Relaxed structures: La2AgCuSb4

In La2AgCuSb4, every Sb atom was replaced by Ge or As. Each began in the structure of La2AgCuSb4, and the atoms and the lattice relaxed within its symmetry.

La2AgCuAs4 (P-4m2), held on the lattice of La2AgCuSb4, relaxed in PBE (VASP):
{"group": "P-4m2", "cell": {"a": 4.411, "c": 10.736}, "sites": [["Ag", "1b", 0.5, 0.5, 0], ["As", "1c", 0.5, 0.5, 0.5], ["As", "1d", 0, 0, 0.5], ["As", "2g", 0, 0.5, 0.8477], ["Cu", "1a", 0, 0, 0], ["La", "2g", 0, 0.5, 0.2639]]}
